Relaxed structures: MnCo2InN

A uniaxial stress strained MnCo2InN along [001]. Positive strain is tensile. The atoms and the rest of the lattice relaxed, so that the only stress is the imposed one.

MnCo2InN (P4/mmm), spin-polarized, relaxed in r2SCAN (VASP) (doubtful):
{"group": "P4/mmm", "cell": {"a": 3.888, "c": 3.916}, "sites": [["Co", "2e", 0, 0.5, 0.5], ["In", "1c", 0.5, 0.5, 0], ["Mn", "1a", 0, 0, 0], ["N", "1b", 0, 0, 0.5]]}

MnCo2InN (P4/mmm), -1.6% uniaxial strain along [001], spin-polarized, relaxed in PBEsol (VASP):
{"group": "P4/mmm", "cell": {"a": 3.846, "c": 3.739}, "sites": [["Co", "2e", 0, 0.5, 0.5], ["In", "1c", 0.5, 0.5, 0], ["Mn", "1a", 0, 0, 0], ["N", "1b", 0, 0, 0.5]]}

MnCo2InN (P4/mmm), -1.6% uniaxial strain along [001], spin-polarized, relaxed in r2SCAN (VASP) (doubtful):
{"group": "P4/mmm", "cell": {"a": 3.904, "c": 3.853}, "sites": [["Co", "2e", 0, 0.5, 0.5], ["In", "1c", 0.5, 0.5, 0], ["Mn", "1a", 0, 0, 0], ["N", "1b", 0, 0, 0.5]]}

MnCo2InN (P4/mmm), -0.8% uniaxial strain along [001], spin-polarized, relaxed in PBEsol (VASP):
{"group": "P4/mmm", "cell": {"a": 3.84, "c": 3.77}, "sites": [["Co", "2e", 0, 0.5, 0.5], ["In", "1c", 0.5, 0.5, 0], ["Mn", "1a", 0, 0, 0], ["N", "1b", 0, 0, 0.5]]}

MnCo2InN (P4/mmm), -0.8% uniaxial strain along [001], spin-polarized, relaxed in r2SCAN (VASP) (doubtful):
{"group": "P4/mmm", "cell": {"a": 3.896, "c": 3.884}, "sites": [["Co", "2e", 0, 0.5, 0.5], ["In", "1c", 0.5, 0.5, 0], ["Mn", "1a", 0, 0, 0], ["N", "1b", 0, 0, 0.5]]}

MnCo2InN (P4/mmm), +0.8% uniaxial strain along [001], spin-polarized, relaxed in PBEsol (VASP):
{"group": "P4/mmm", "cell": {"a": 3.829, "c": 3.83}, "sites": [["Co", "2e", 0, 0.5, 0.5], ["In", "1c", 0.5, 0.5, 0], ["Mn", "1a", 0, 0, 0], ["N", "1b", 0, 0, 0.5]]}

MnCo2InN (P4/mmm), +0.8% uniaxial strain along [001], spin-polarized, relaxed in r2SCAN (VASP) (doubtful):
{"group": "P4/mmm", "cell": {"a": 3.881, "c": 3.947}, "sites": [["Co", "2e", 0, 0.5, 0.5], ["In", "1c", 0.5, 0.5, 0], ["Mn", "1a", 0, 0, 0], ["N", "1b", 0, 0, 0.5]]}

MnCo2InN (P4/mmm), +1.6% uniaxial strain along [001], spin-polarized, relaxed in PBEsol (VASP):
{"group": "P4/mmm", "cell": {"a": 3.823, "c": 3.861}, "sites": [["Co", "2e", 0, 0.5, 0.5], ["In", "1c", 0.5, 0.5, 0], ["Mn", "1a", 0, 0, 0], ["N", "1b", 0, 0, 0.5]]}

MnCo2InN (P4/mmm), +1.6% uniaxial strain along [001], spin-polarized, relaxed in r2SCAN (VASP) (doubtful):
{"group": "P4/mmm", "cell": {"a": 3.874, "c": 3.978}, "sites": [["Co", "2e", 0, 0.5, 0.5], ["In", "1c", 0.5, 0.5, 0], ["Mn", "1a", 0, 0, 0], ["N", "1b", 0, 0, 0.5]]}

MnCo2InN (P4/mmm), +1.6% uniaxial strain along [001], other dimensions held, spin-polarized, relaxed in PBEsol (VASP):
{"group": "P4/mmm", "cell": {"a": 3.834, "c": 3.861}, "sites": [["Co", "2e", 0, 0.5, 0.5], ["In", "1c", 0.5, 0.5, 0], ["Mn", "1a", 0, 0, 0], ["N", "1b", 0, 0, 0.5]]}

MnCo2InN (P4/mmm), +1.6% uniaxial strain along [001], other dimensions held, spin-polarized, relaxed in r2SCAN (VASP) (doubtful):
{"group": "P4/mmm", "cell": {"a": 3.888, "c": 3.978}, "sites": [["Co", "2e", 0, 0.5, 0.5], ["In", "1c", 0.5, 0.5, 0], ["Mn", "1a", 0, 0, 0], ["N", "1b", 0, 0, 0.5]]}
